Monoclinic IrAgCu2 from first principles

This crystal was built from NiAgCu2 (P2/m; itself made from Cu by substitution) by replacing Ni by Ir.

How was it computed?
PBE: plane-wave DFT (VASP), gave the structure
PET-OMat-S: machine-learned potential, relaxed for itself

Computing times, on virtual CPUs of a shared server
Method | k-points | One run
PBE (VASP) | 8×13×8 | 2.3 min on 1 CPU
r2SCAN (VASP) | 8×13×8 | 7.2 min on 2 CPUs
PET-OMat-S | n/a | under 1 s on 1 CPU
One run is the wall time to compute the 4-atom cell from scratch, at fixed geometry with those k-points, plus any analysis of its bands, orbitals and charges, which differs between methods.

The density of states is a broadened average over interpolated bands, and can be 20% or more from the value at the Fermi level itself. The Fermi velocity is from interpolated bands, which at times puts it 10 to 20% too low.

Where are the atoms?
The crystal is monoclinic, P2/m (No. 10), with a = 4.647 Å, b = 2.679 Å, c = 4.889 Å, β = 111.3°. Its sites are Ir 1a (0, 0, 0); Cu 1g (1/2, 0, 1/2), 1e (1/2, 1/2, 0); Ag 1f (0, 1/2, 1/2).

What does the calculation predict?
Property | Method and value
Formation energy (eV/atom) | PBE gives 0.227, PET-OMat-S gives 0.216
Volume per atom (Å³) | PBE gives 14.17, PET-OMat-S gives 14.09
Bulk modulus (GPa) | PET-OMat-S gives 166
Density of states at E_F (states/eV per atom) | PBE gives 0.76
Mean Fermi velocity (10⁵ m/s) | PBE gives 3.8

It has no band gap in PBE, and the states at the Fermi level are mainly Ir d.

What is known of its stability?
At 0 K, PET-OMat-S finds no imaginary vibration in a supercell of 64 atoms. In PBE it is unstable against its elements.